Relaxed structures: GaSe

A uniaxial stress strained GaSe along [1-100]. Positive strain is tensile. The atoms and the rest of the lattice relaxed, so that the only stress is the imposed one.

GaSe (R3m), relaxed in HSE06+D3 (VASP):
{"group": "R3m", "cell": {"a": 3.762, "c": 24.502}, "sites": [["Ga", "3a", 0, 0, 0.0034], ["Ga", "3a", 0, 0, 0.9034], ["Se", "3a", 0, 0, 0.5231], ["Se", "3a", 0, 0, 0.717]]}

GaSe (R3m), relaxed in LDA (SIESTA):
{"group": "R3m", "cell": {"a": 3.755, "c": 23.611}, "sites": [["Ga", "3a", 0, 0, 0.0046], ["Ga", "3a", 0, 0, 0.9022], ["Se", "3a", 0, 0, 0.519], ["Se", "3a", 0, 0, 0.7211]]}

GaSe (R3m), +0.8% uniaxial strain along [1-100], relaxed in HSE06+D3 (VASP):
{"group": "Cm", "cell": {"a": 6.563, "b": 3.754, "c": 8.431, "beta": 104.86}, "sites": [["Ga", "2a", 0.0024, 0, 0.0104], ["Ga", "2a", 0.4034, 0.5, 0.7099], ["Se", "2a", 0.0246, 0.5, 0.5691], ["Se", "2a", 0.2163, 0.5, 0.151]]}

GaSe (R3m), +0.8% uniaxial strain along [1-100], relaxed in rev-vdW-DF2 (VASP):
{"group": "Cm", "cell": {"a": 6.62, "b": 3.785, "c": 8.28, "beta": 105.29}, "sites": [["Ga", "2a", 0.0035, 0, 0.0136], ["Ga", "2a", 0.4023, 0.5, 0.7067], ["Se", "2a", 0.0214, 0.5, 0.5595], ["Se", "2a", 0.2195, 0.5, 0.1605]]}

GaSe (R3m), +0.8% uniaxial strain along [1-100], relaxed in r2SCAN+D3(BJ) (VASP):
{"group": "Cm", "cell": {"a": 6.556, "b": 3.747, "c": 8.303, "beta": 105.11}, "sites": [["Ga", "2a", 0.0029, 0, 0.0116], ["Ga", "2a", 0.4029, 0.5, 0.7086], ["Se", "2a", 0.0231, 0.5, 0.565], ["Se", "2a", 0.2179, 0.5, 0.1552]]}

GaSe (R3m), +0.8% uniaxial strain along [1-100], relaxed in LDA (SIESTA):
{"group": "Cm", "cell": {"a": 6.555, "b": 3.748, "c": 8.144, "beta": 105.37}, "sites": [["Ga", "2a", 0.0036, 0, 0.0141], ["Ga", "2a", 0.4022, 0.5, 0.7062], ["Se", "2a", 0.0207, 0.5, 0.5569], ["Se", "2a", 0.2203, 0.5, 0.1632]]}

GaSe (R3m), +1.6% uniaxial strain along [1-100], relaxed in rev-vdW-DF2 (VASP):
{"group": "Cm", "cell": {"a": 6.672, "b": 3.779, "c": 8.261, "beta": 105.3}, "sites": [["Ga", "2a", 0.0028, 0, 0.014], ["Ga", "2a", 0.4022, 0.5, 0.7063], ["Se", "2a", 0.0227, 0.5, 0.5595], ["Se", "2a", 0.2191, 0.5, 0.1605]]}

GaSe (R3m), +1.6% uniaxial strain along [1-100], relaxed in r2SCAN+D3(BJ) (VASP):
{"group": "Cm", "cell": {"a": 6.608, "b": 3.741, "c": 8.285, "beta": 105.15}, "sites": [["Ga", "2a", 0.0022, 0, 0.012], ["Ga", "2a", 0.4027, 0.5, 0.7082], ["Se", "2a", 0.0242, 0.5, 0.5649], ["Se", "2a", 0.2176, 0.5, 0.1552]]}

GaSe (R3m), +1.6% uniaxial strain along [1-100], relaxed in LDA (SIESTA):
{"group": "Cm", "cell": {"a": 6.607, "b": 3.741, "c": 8.123, "beta": 105.37}, "sites": [["Ga", "2a", 0.0026, 0, 0.0145], ["Ga", "2a", 0.4022, 0.5, 0.7058], ["Se", "2a", 0.0223, 0.5, 0.5568], ["Se", "2a", 0.2197, 0.5, 0.1633]]}

GaSe (R3m), +2.4% uniaxial strain along [1-100], relaxed in rev-vdW-DF2 (VASP):
{"group": "Cm", "cell": {"a": 6.725, "b": 3.773, "c": 8.24, "beta": 105.32}, "sites": [["Ga", "2a", 0.0021, 0, 0.0145], ["Ga", "2a", 0.4021, 0.5, 0.7058], ["Se", "2a", 0.0239, 0.5, 0.5594], ["Se", "2a", 0.2187, 0.5, 0.1607]]}

GaSe (R3m), +2.4% uniaxial strain along [1-100], relaxed in r2SCAN+D3(BJ) (VASP):
{"group": "Cm", "cell": {"a": 6.66, "b": 3.735, "c": 8.259, "beta": 105.2}, "sites": [["Ga", "2a", 0.0017, 0, 0.0126], ["Ga", "2a", 0.4024, 0.5, 0.7077], ["Se", "2a", 0.0253, 0.5, 0.5646], ["Se", "2a", 0.2174, 0.5, 0.1555]]}

GaSe (R3m), +2.4% uniaxial strain along [1-100], relaxed in LDA (SIESTA):
{"group": "Cm", "cell": {"a": 6.659, "b": 3.736, "c": 8.103, "beta": 105.43}, "sites": [["Ga", "2a", 0.002, 0, 0.0149], ["Ga", "2a", 0.4019, 0.5, 0.7054], ["Se", "2a", 0.0233, 0.5, 0.5567], ["Se", "2a", 0.2196, 0.5, 0.1633]]}

GaSe (R3m), +2.4% uniaxial strain along [1-100], other dimensions held, relaxed in rev-vdW-DF2 (VASP):
{"group": "Cm", "cell": {"a": 6.725, "b": 3.792, "c": 8.311, "beta": 105.65}, "sites": [["Ga", "2a", 0.0032, 0, 0.0136], ["Ga", "2a", 0.4015, 0.5, 0.7067], ["Se", "2a", 0.0219, 0.5, 0.5615], ["Se", "2a", 0.2202, 0.5, 0.1585]]}

GaSe (R3m), +2.4% uniaxial strain along [1-100], other dimensions held, relaxed in r2SCAN+D3(BJ) (VASP):
{"group": "Cm", "cell": {"a": 6.66, "b": 3.755, "c": 8.329, "beta": 105.46}, "sites": [["Ga", "2a", 0.0025, 0, 0.0117], ["Ga", "2a", 0.4021, 0.5, 0.7085], ["Se", "2a", 0.0237, 0.5, 0.5669], ["Se", "2a", 0.2184, 0.5, 0.1533]]}

GaSe (R3m), +2.4% uniaxial strain along [1-100], other dimensions held, relaxed in LDA (SIESTA):
{"group": "Cm", "cell": {"a": 6.659, "b": 3.755, "c": 8.177, "beta": 105.75}, "sites": [["Ga", "2a", 0.0032, 0, 0.014], ["Ga", "2a", 0.4012, 0.5, 0.7063], ["Se", "2a", 0.0212, 0.5, 0.5591], ["Se", "2a", 0.2211, 0.5, 0.161]]}
